Computed properties of Gd2Ru3Pt (R-3m)

This crystal was modelled from La2Ru3Co (R-3m) by replacing Co by Pt, then replacing La by Gd.

Method
Structure relaxed by PBEsol in a DFT program. Relaxed separately: the hybrid HSE06 and the machine-learned potential SevenNet-0.

Computing times, on virtual CPUs of a shared Intel Xeon server
Method | k-points | One run
PBEsol | 9×9×9 | 2 min on 2 CPUs
r2SCAN | 9×9×9 | 3.2 min on 2 CPUs
HSE06 | 7×7×7 | 2.3 min on 12 CPUs
SevenNet-0 | n/a | under 1 s on 1 CPU
One run is the wall time to compute the 6-atom cell from scratch, at fixed geometry with those k-points, plus any analysis of its bands, orbitals and charges, which differs between methods.

PBEsol: Without U the 4f levels lie too near the Fermi level. HSE06: An open 4f shell can settle in one of several states, which need not be the lowest. HSE06 tends to make a metal's bands too wide and its moments too large, so a GGA is often nearer to measurement. The density of states is a broadened average over interpolated bands, and can be 20% or more from the value at the Fermi level itself. Bulk Gd2Ru3Pt was computed with parallel spins. At its relaxed geometry under PBEsol, the lower of two antiparallel starts ends within 15 meV per magnetic atom, so the true order is left open.

Structure
The crystal is trigonal (R-3m). Its primitive cell in extended XYZ format, in Å:
6
Lattice="2.6046 1.5038 4.4914 -2.6046 1.5038 4.4914 0 -3.0076 4.4914" pbc="T T T"
Pt 0 0 0
Ru 0 -1.504 2.246
Ru 1.302 0.752 2.246
Ru -1.302 0.752 2.246
Gd 0 0 5.104
Gd 0 0 8.371

Stability
At 0 K, PBEsol finds no imaginary vibration at the zone centre.

Properties
Property | PBEsol | HSE06 | SevenNet-0
Formation energy (eV/atom) | −0.486 | −0.529 | −0.499
Spin moment per atom (μB) | 2.30 | 2.26 | n/a
Volume per atom (Å³) | 17.59 | 18.01 | 18.45
Bulk modulus (GPa) | 182 | n/a | 171
Density of states at E_F (states/eV per atom) | 0.74 | 0.41 | n/a
Shear modulus (GPa) | 59 | n/a | 19
Debye temperature from elasticity (K) | 277 | n/a | 158
Highest phonon at Γ (cm⁻¹) | 256 | 248 | 253

It has no band gap in PBEsol, and the states at the Fermi level are mainly Ru d. It has none in HSE06 either.